Relaxed structures: Cs2MgH4

One point defect at a time was put into Cs2MgH4: H vacancy (6-fold site); Cs vacancy; O interstitial. The perfect cell has 63 atoms. Its lattice was held, and the atoms relaxed.

Cs2MgH4 (I4/mmm), relaxed in r2SCAN:
{"group": "I4/mmm", "cell": {"a": 4.293, "c": 14.845}, "sites": [["Cs", "4e", 0, 0, 0.3535], ["H", "4c", 0, 0.5, 0], ["H", "4e", 0, 0, 0.1305], ["Mg", "2a", 0, 0, 0]]}

Cs2MgH4 (I4/mmm), relaxed in r2SCAN+rVV10:
{"group": "I4/mmm", "cell": {"a": 4.252, "c": 14.643}, "sites": [["Cs", "4e", 0, 0, 0.3514], ["H", "4c", 0, 0.5, 0], ["H", "4e", 0, 0, 0.1321], ["Mg", "2a", 0, 0, 0]]}

A neutral H vacancy (6-fold site) in Cs2MgH4 (I4/mmm), 63-atom cell, spin-polarized, relaxed in r2SCAN:
{"group": "Immm", "cell": {"a": 12.878, "b": 12.878, "c": 14.845}, "sites": [["Cs", "4i", 0, 0, 0.3541], ["Cs", "8l", 0, 0.3344, 0.3551], ["Cs", "8m", 0.1669, 0.5, 0.1468], ["Cs", "16o", 0.1649, 0.1686, 0.1479], ["H", "2d", 0, 0.5, 0], ["H", "4e", 0.1639, 0, 0], ["H", "4f", 0.1671, 0, 0.5], ["H", "4g", 0, 0.167, 0], ["H", "4h", 0, 0.1673, 0.5], ["H", "4i", 0, 0, 0.1304], ["H", "8l", 0, 0.3344, 0.1306], ["H", "8m", 0.1695, 0.5, 0.3697], ["H", "8n", 0.166, 0.3341, 0], ["H", "8n", 0.1702, 0.3334, 0.5], ["H", "16o", 0.1668, 0.167, 0.3696], ["Mg", "2a", 0, 0, 0], ["Mg", "4e", 0.1792, 0.5, 0.5], ["Mg", "4g", 0, 0.3347, 0], ["Mg", "8n", 0.1676, 0.167, 0.5]]}

A neutral H vacancy (6-fold site) in Cs2MgH4 (I4/mmm), 63-atom cell, spin-polarized, relaxed in PBEsol:
{"group": "Immm", "cell": {"a": 12.709, "b": 12.709, "c": 14.604}, "sites": [["Cs", "4i", 0, 0, 0.3544], ["Cs", "8l", 0, 0.3331, 0.3547], ["Cs", "8m", 0.1668, 0.5, 0.146], ["Cs", "16o", 0.1654, 0.1681, 0.147], ["H", "2d", 0, 0.5, 0], ["H", "4e", 0.1645, 0, 0], ["H", "4f", 0.1669, 0, 0.5], ["H", "4g", 0, 0.1669, 0], ["H", "4h", 0, 0.1669, 0.5], ["H", "4i", 0, 0, 0.1329], ["H", "8l", 0, 0.334, 0.1332], ["H", "8m", 0.1678, 0.5, 0.3672], ["H", "8n", 0.1661, 0.3338, 0], ["H", "8n", 0.1687, 0.3335, 0.5], ["H", "16o", 0.1668, 0.1668, 0.3669], ["Mg", "2a", 0, 0, 0], ["Mg", "4e", 0.1765, 0.5, 0.5], ["Mg", "4g", 0, 0.3342, 0], ["Mg", "8n", 0.1673, 0.1668, 0.5]]}

A neutral H vacancy (6-fold site) in Cs2MgH4 (I4/mmm), 63-atom cell, spin-polarized, relaxed in r2SCAN+rVV10:
{"group": "Immm", "cell": {"a": 12.756, "b": 12.756, "c": 14.643}, "sites": [["Cs", "4i", 0, 0, 0.3518], ["Cs", "8l", 0, 0.3342, 0.3527], ["Cs", "8m", 0.1669, 0.5, 0.1488], ["Cs", "16o", 0.1651, 0.1685, 0.1498], ["H", "2d", 0, 0.5, 0], ["H", "4e", 0.1641, 0, 0], ["H", "4f", 0.1669, 0, 0.5], ["H", "4g", 0, 0.167, 0], ["H", "4h", 0, 0.1672, 0.5], ["H", "4i", 0, 0, 0.132], ["H", "8l", 0, 0.3344, 0.1322], ["H", "8m", 0.1691, 0.5, 0.3681], ["H", "8n", 0.1661, 0.334, 0], ["H", "8n", 0.1697, 0.3335, 0.5], ["H", "16o", 0.1668, 0.1669, 0.368], ["Mg", "2a", 0, 0, 0], ["Mg", "4e", 0.178, 0.5, 0.5], ["Mg", "4g", 0, 0.3345, 0], ["Mg", "8n", 0.1674, 0.1669, 0.5]]}

A neutral Cs vacancy in Cs2MgH4 (I4/mmm), 63-atom cell, relaxed in r2SCAN:
{"group": "I4mm", "cell": {"a": 12.878, "c": 14.845}, "sites": [["Cs", "2a", 0, 0, 0.6872], ["Cs", "8c", 0.1642, 0.1642, 0.1848], ["Cs", "8c", 0.1674, 0.1674, 0.48], ["Cs", "8d", 0, 0.3284, 0.9807], ["Cs", "8d", 0, 0.334, 0.6858], ["H", "2a", 0, 0, 0.2094], ["H", "2a", 0, 0, 0.4656], ["H", "4b", 0, 0.5, 0.3333], ["H", "8c", 0.1669, 0.1669, 0.7036], ["H", "8c", 0.1707, 0.1707, 0.9624], ["H", "8d", 0, 0.1671, 0.3354], ["H", "8d", 0, 0.1704, 0.8284], ["H", "8d", 0, 0.3333, 0.2032], ["H", "8d", 0, 0.3342, 0.4648], ["H", "16e", 0.1647, 0.3342, 0.3331], ["Mg", "2a", 0, 0, 0.3361], ["Mg", "8c", 0.1619, 0.1619, 0.8346], ["Mg", "8d", 0, 0.3346, 0.334]]}

A neutral Cs vacancy in Cs2MgH4 (I4/mmm), 63-atom cell, relaxed in PBEsol:
{"group": "I4mm", "cell": {"a": 12.709, "c": 14.604}, "sites": [["Cs", "2a", 0, 0, 0.6893], ["Cs", "8c", 0.1642, 0.1642, 0.1852], ["Cs", "8c", 0.1671, 0.1671, 0.4798], ["Cs", "8d", 0, 0.3287, 0.9797], ["Cs", "8d", 0, 0.3339, 0.6865], ["H", "2a", 0, 0, 0.2069], ["H", "2a", 0, 0, 0.4681], ["H", "4b", 0, 0.5, 0.3332], ["H", "8c", 0.1671, 0.1671, 0.701], ["H", "8c", 0.1719, 0.1719, 0.9654], ["H", "8d", 0, 0.1672, 0.3353], ["H", "8d", 0, 0.1716, 0.8283], ["H", "8d", 0, 0.3332, 0.2006], ["H", "8d", 0, 0.334, 0.4671], ["H", "16e", 0.1653, 0.3337, 0.3329], ["Mg", "2a", 0, 0, 0.336], ["Mg", "8c", 0.163, 0.163, 0.8348], ["Mg", "8d", 0, 0.334, 0.3339]]}

A neutral Cs vacancy in Cs2MgH4 (I4/mmm), 63-atom cell, relaxed in r2SCAN+rVV10:
{"group": "I4mm", "cell": {"a": 12.756, "c": 14.643}, "sites": [["Cs", "2a", 0, 0, 0.6851], ["Cs", "8c", 0.1643, 0.1643, 0.1825], ["Cs", "8c", 0.1673, 0.1673, 0.4822], ["Cs", "8d", 0, 0.3288, 0.9827], ["Cs", "8d", 0, 0.3341, 0.684], ["H", "2a", 0, 0, 0.207], ["H", "2a", 0, 0, 0.4669], ["H", "4b", 0, 0.5, 0.3335], ["H", "8c", 0.167, 0.167, 0.702], ["H", "8c", 0.17, 0.17, 0.9645], ["H", "8d", 0, 0.1671, 0.3353], ["H", "8d", 0, 0.1705, 0.8282], ["H", "8d", 0, 0.3334, 0.2018], ["H", "8d", 0, 0.3341, 0.4663], ["H", "16e", 0.1652, 0.334, 0.3333], ["Mg", "2a", 0, 0, 0.3356], ["Mg", "8c", 0.162, 0.162, 0.8348], ["Mg", "8d", 0, 0.3343, 0.334]]}

A neutral O interstitial in Cs2MgH4 (I4/mmm), 63-atom cell, relaxed in r2SCAN:
{"group": "Imm2", "cell": {"a": 12.878, "b": 14.845, "c": 12.878}, "sites": [["Cs", "4d", 0, 0.1467, 0.6643], ["Cs", "4d", 0, 0.147, 0.9986], ["Cs", "4d", 0, 0.1602, 0.3344], ["Cs", "8e", 0.1669, 0.3544, 0.4966], ["Cs", "8e", 0.167, 0.3539, 0.8292], ["Cs", "8e", 0.1681, 0.3546, 0.1616], ["H", "2a", 0, 0, 0.2412], ["H", "2a", 0, 0, 0.4947], ["H", "2a", 0, 0, 0.8308], ["H", "2b", 0, 0.5, 0.1621], ["H", "2b", 0, 0.5, 0.4956], ["H", "2b", 0, 0.5, 0.8296], ["H", "4c", 0.1606, 0, 0.3298], ["H", "4c", 0.1651, 0, 0.6626], ["H", "4c", 0.1664, 0.5, 0.6627], ["H", "4c", 0.1669, 0.5, 0.3292], ["H", "4c", 0.1675, 0, 0.9959], ["H", "4c", 0.1681, 0.5, 0.9948], ["H", "4d", 0, 0.3693, 0.6627], ["H", "4d", 0, 0.3697, 0.9963], ["H", "4d", 0, 0.37, 0.3286], ["H", "8e", 0.1651, 0.1309, 0.4956], ["H", "8e", 0.1665, 0.1305, 0.83], ["H", "8e", 0.1699, 0.1321, 0.1633], ["Mg", "2b", 0, 0.5, 0.3288], ["Mg", "2b", 0, 0.5, 0.6629], ["Mg", "2b", 0, 0.5, 0.9955], ["Mg", "4c", 0.1634, 0, 0.4938], ["Mg", "4c", 0.1639, 0, 0.16], ["Mg", "4c", 0.1661, 0, 0.8299], ["O", "2a", 0, 0, 0.1664]]}

A neutral O interstitial in Cs2MgH4 (I4/mmm), 63-atom cell, relaxed in PBEsol:
{"group": "Imm2", "cell": {"a": 12.709, "b": 14.604, "c": 12.709}, "sites": [["Cs", "4d", 0, 0.3398, 0.3347], ["Cs", "4d", 0, 0.3538, 0.664], ["Cs", "4d", 0, 0.354, 0.9983], ["Cs", "8e", 0.1667, 0.1453, 0.4964], ["Cs", "8e", 0.1668, 0.1457, 0.8293], ["Cs", "8e", 0.168, 0.1447, 0.1618], ["H", "2a", 0, 0, 0.1621], ["H", "2a", 0, 0, 0.4956], ["H", "2a", 0, 0, 0.8294], ["H", "2b", 0, 0.5, 0.2432], ["H", "2b", 0, 0.5, 0.4945], ["H", "2b", 0, 0.5, 0.8309], ["H", "4c", 0.1607, 0.5, 0.3294], ["H", "4c", 0.1653, 0.5, 0.6624], ["H", "4c", 0.1665, 0, 0.6627], ["H", "4c", 0.1668, 0, 0.329], ["H", "4c", 0.168, 0, 0.9949], ["H", "4c", 0.1685, 0.5, 0.9955], ["H", "4d", 0, 0.1325, 0.3285], ["H", "4d", 0, 0.1329, 0.9964], ["H", "4d", 0, 0.1332, 0.6626], ["H", "8e", 0.1653, 0.3665, 0.4956], ["H", "8e", 0.1665, 0.3669, 0.8299], ["H", "8e", 0.1706, 0.3652, 0.1633], ["Mg", "2a", 0, 0, 0.3287], ["Mg", "2a", 0, 0, 0.6628], ["Mg", "2a", 0, 0, 0.9956], ["Mg", "4c", 0.1639, 0.5, 0.4941], ["Mg", "4c", 0.1651, 0.5, 0.1601], ["Mg", "4c", 0.1663, 0.5, 0.8299], ["O", "2b", 0, 0.5, 0.1664]]}

A neutral O interstitial in Cs2MgH4 (I4/mmm), 63-atom cell, relaxed in r2SCAN+rVV10:
{"group": "Imm2", "cell": {"a": 12.756, "b": 14.643, "c": 12.756}, "sites": [["Cs", "4d", 0, 0.1486, 0.6639], ["Cs", "4d", 0, 0.1489, 0.9988], ["Cs", "4d", 0, 0.1617, 0.334], ["Cs", "8e", 0.1667, 0.3522, 0.4965], ["Cs", "8e", 0.1668, 0.3517, 0.8295], ["Cs", "8e", 0.168, 0.3526, 0.1616], ["H", "2a", 0, 0, 0.242], ["H", "2a", 0, 0, 0.4944], ["H", "2a", 0, 0, 0.8308], ["H", "2b", 0, 0.5, 0.162], ["H", "2b", 0, 0.5, 0.4957], ["H", "2b", 0, 0.5, 0.8296], ["H", "4c", 0.1612, 0, 0.3296], ["H", "4c", 0.1652, 0, 0.6624], ["H", "4c", 0.1665, 0.5, 0.6628], ["H", "4c", 0.167, 0.5, 0.3291], ["H", "4c", 0.1678, 0, 0.9958], ["H", "4c", 0.168, 0.5, 0.9949], ["H", "4d", 0, 0.3678, 0.6627], ["H", "4d", 0, 0.3681, 0.9964], ["H", "4d", 0, 0.3687, 0.3285], ["H", "8e", 0.1652, 0.1325, 0.4955], ["H", "8e", 0.1664, 0.1321, 0.83], ["H", "8e", 0.1701, 0.1338, 0.1634], ["Mg", "2b", 0, 0.5, 0.3287], ["Mg", "2b", 0, 0.5, 0.663], ["Mg", "2b", 0, 0.5, 0.9956], ["Mg", "4c", 0.1638, 0, 0.4939], ["Mg", "4c", 0.1648, 0, 0.1601], ["Mg", "4c", 0.1662, 0, 0.8299], ["O", "2a", 0, 0, 0.1665]]}
